Relaxed structures: In2CTe

Biaxial strain was applied to In2CTe in the (0001) plane. Positive strain is tensile. Indices refer to the conventional cell of the ordered crystal (R3m). The atoms and the rest of the lattice relaxed, so that the only stress is the imposed one.

In2CTe (R3m), +0.5% biaxial strain in the (0001) plane, relaxed in PBEsol (VASP):
{"group": "R3m", "cell": {"a": 3.967, "c": 21.633}, "sites": [["C", "3a", 0, 0, 0.6275], ["In", "3a", 0, 0, 0.527], ["In", "3a", 0, 0, 0.9763], ["Te", "3a", 0, 0, 0.1191]]}

In2CTe (R3m), +1% biaxial strain in the (0001) plane, relaxed in PBEsol (VASP):
{"group": "R3m", "cell": {"a": 3.987, "c": 21.58}, "sites": [["C", "3a", 0, 0, 0.6276], ["In", "3a", 0, 0, 0.5269], ["In", "3a", 0, 0, 0.9763], ["Te", "3a", 0, 0, 0.1193]]}

In2CTe (R3m), +1.5% biaxial strain in the (0001) plane, relaxed in PBEsol (VASP):
{"group": "R3m", "cell": {"a": 4.006, "c": 21.527}, "sites": [["C", "3a", 0, 0, 0.6277], ["In", "3a", 0, 0, 0.5267], ["In", "3a", 0, 0, 0.9763], ["Te", "3a", 0, 0, 0.1194]]}

In2CTe (R3m), +1.5% biaxial strain in the (0001) plane, other dimensions held, relaxed in PBEsol (VASP):
{"group": "R3m", "cell": {"a": 4.006, "c": 21.686}, "sites": [["C", "3a", 0, 0, 0.6273], ["In", "3a", 0, 0, 0.5269], ["In", "3a", 0, 0, 0.9761], ["Te", "3a", 0, 0, 0.1198]]}
